Relaxed structures: SrPt2GaGe

Films of SrPt2GaGe with (100) faces were cut to different thicknesses. Each has the bulk's composition, and bare surfaces. Indices refer to the conventional cell of the ordered crystal (P4/nmm). The in-plane lattice was held at the bulk's, and all atoms relaxed.

SrPt2GaGe (P4/nmm), relaxed in PBEsol:
{"group": "P4/nmm", "origin": 2, "cell": {"a": 4.319, "c": 10.368}, "sites": [["Ga", "2b", 0.25, 0.75, 0.5], ["Ge", "2c", 0.25, 0.25, 0.1264], ["Pt", "2a", 0.25, 0.75, 0], ["Pt", "2c", 0.25, 0.25, 0.3679], ["Sr", "2c", 0.25, 0.25, 0.7501]]}

SrPt2GaGe (P4/nmm), relaxed in r2SCAN+D3(BJ):
{"group": "P4/nmm", "origin": 2, "cell": {"a": 4.328, "c": 10.352}, "sites": [["Ga", "2b", 0.25, 0.75, 0.5], ["Ge", "2c", 0.25, 0.25, 0.1259], ["Pt", "2a", 0.25, 0.75, 0], ["Pt", "2c", 0.25, 0.25, 0.3683], ["Sr", "2c", 0.25, 0.25, 0.7501]]}

The (100) surface of SrPt2GaGe (P4/nmm), 4.3 Å film, relaxed in r2SCAN:
10
Lattice="4.3593 0 0 0 10.3779 0 0 0 15.1595" pbc="T T F"
Sr 0 8.29 6.102
Ge 0 1.234 6.262
Pt 2.18 0.197 6.71
Ga 2.18 4.607 6.841
Pt 0 3.484 7.289
Pt 2.18 6.893 7.871
Ga 0 5.771 8.318
Pt 0 10.181 8.449
Ge 2.18 9.144 8.897
Sr 2.18 2.088 9.057

The (100) surface of SrPt2GaGe (P4/nmm), 4.3 Å film, relaxed in PBEsol:
10
Lattice="4.319 0 0 0 10.3684 0 0 0 15.1595" pbc="T T F"
Sr 0 8.3 6.12
Ge 0 1.246 6.248
Pt 2.159 0.186 6.713
Ga 2.159 4.602 6.846
Pt 0 3.467 7.315
Pt 2.159 6.902 7.845
Ga 0 5.766 8.313
Pt 0 10.183 8.446
Ge 2.159 9.122 8.911
Sr 2.159 2.069 9.039

The (100) surface of SrPt2GaGe (P4/nmm), 6.5 Å film, relaxed in r2SCAN:
15
Lattice="4.3593 0 0 0 10.3779 0 0 0 17.3189" pbc="T T F"
Ge 0 1.2 6.325
Sr 0 7.938 6.469
Pt 0 3.749 6.581
Ga 2.18 5.084 6.58
Pt 2.18 0.15 6.708
Sr 2.18 2.553 8.659
Ga 0 5.188 8.659
Pt 2.18 6.603 8.659
Ge 2.18 9.067 8.659
Pt 0 10.34 8.659
Pt 2.18 0.15 10.611
Pt 0 3.749 10.738
Ga 2.18 5.084 10.739
Sr 0 7.938 10.85
Ge 0 1.2 10.994

The (100) surface of SrPt2GaGe (P4/nmm), 6.5 Å film, relaxed in PBEsol:
15
Lattice="4.319 0 0 0 10.3684 0 0 0 17.3189" pbc="T T F"
Ge 0 1.217 6.331
Sr 0 7.942 6.504
Pt 0 3.734 6.588
Ga 2.159 5.068 6.586
Pt 2.159 0.151 6.725
Sr 2.159 2.553 8.659
Ga 0 5.179 8.659
Pt 2.159 6.595 8.659
Ge 2.159 9.043 8.659
Pt 0 10.335 8.659
Pt 2.159 0.151 10.594
Pt 0 3.734 10.731
Ga 2.159 5.068 10.733
Sr 0 7.942 10.815
Ge 0 1.217 10.988

The (100) surface of SrPt2GaGe (P4/nmm), 6.5 Å film, relaxed in r2SCAN+D3(BJ):
15
Lattice="4.3276 0 0 0 10.3526 0 0 0 17.3189" pbc="T T F"
Ge 0 1.199 6.315
Sr 0 7.921 6.456
Pt 0 3.736 6.576
Ga 2.164 5.08 6.577
Pt 2.164 0.143 6.708
Sr 2.164 2.549 8.659
Ga 0 5.17 8.659
Pt 2.164 6.587 8.659
Ge 2.164 9.039 8.659
Pt 0 10.321 8.659
Pt 2.164 0.143 10.611
Pt 0 3.736 10.743
Ga 2.164 5.08 10.742
Sr 0 7.921 10.863
Ge 0 1.199 11.004

The (100) surface of SrPt2GaGe (P4/nmm), 8.6 Å film, relaxed in r2SCAN:
20
Lattice="4.3593 0 0 0 10.3779 0 0 0 19.4784" pbc="T T F"
Ge 0 1.173 6.336
Ga 2.18 5.039 6.506
Sr 0 7.941 6.479
Pt 0 3.715 6.562
Pt 2.18 0.115 6.776
Sr 2.18 2.597 8.614
Pt 2.18 6.536 8.576
Ga 0 5.179 8.658
Ge 2.18 9.004 8.729
Pt 0 10.33 8.69
Ge 0 1.374 10.75
Pt 2.18 0.048 10.789
Ga 2.18 5.198 10.821
Pt 0 3.842 10.902
Sr 0 7.781 10.864
Pt 0 10.263 12.702
Pt 2.18 6.662 12.916
Sr 2.18 2.437 12.999
Ga 0 5.339 12.972
Ge 2.18 9.204 13.143

The (100) surface of SrPt2GaGe (P4/nmm), 8.6 Å film, relaxed in PBEsol:
20
Lattice="4.319 0 0 0 10.3684 0 0 0 19.4784" pbc="T T F"
Ge 0 1.184 6.365
Ga 2.159 5.017 6.512
Sr 0 7.939 6.533
Pt 0 3.698 6.574
Pt 2.159 0.112 6.818
Sr 2.159 2.601 8.619
Pt 2.159 6.52 8.575
Ga 0 5.161 8.665
Pt 0 10.312 8.707
Ge 2.159 8.969 8.75
Ge 0 1.399 10.728
Pt 2.159 0.057 10.771
Ga 2.159 5.207 10.813
Pt 0 3.848 10.903
Sr 0 7.767 10.86
Pt 0 10.256 12.661
Sr 2.159 2.429 12.946
Pt 2.159 6.67 12.905
Ga 0 5.351 12.966
Ge 2.159 9.184 13.113

The (100) surface of SrPt2GaGe (P4/nmm), 8.6 Å film, relaxed in r2SCAN+D3(BJ):
20
Lattice="4.3276 0 0 0 10.3526 0 0 0 19.4784" pbc="T T F"
Ge 0 1.173 6.335
Ga 2.164 5.039 6.502
Sr 0 7.918 6.475
Pt 0 3.707 6.557
Pt 2.164 0.11 6.783
Sr 2.164 2.596 8.614
Pt 2.164 6.52 8.583
Ga 0 5.161 8.658
Ge 2.164 8.975 8.732
Pt 0 10.307 8.697
Ge 0 1.378 10.746
Pt 2.164 0.046 10.782
Ga 2.164 5.192 10.821
Pt 0 3.833 10.895
Sr 0 7.757 10.864
Pt 0 10.243 12.695
Pt 2.164 6.645 12.921
Sr 2.164 2.435 13.004
Ga 0 5.314 12.976
Ge 2.164 9.179 13.143
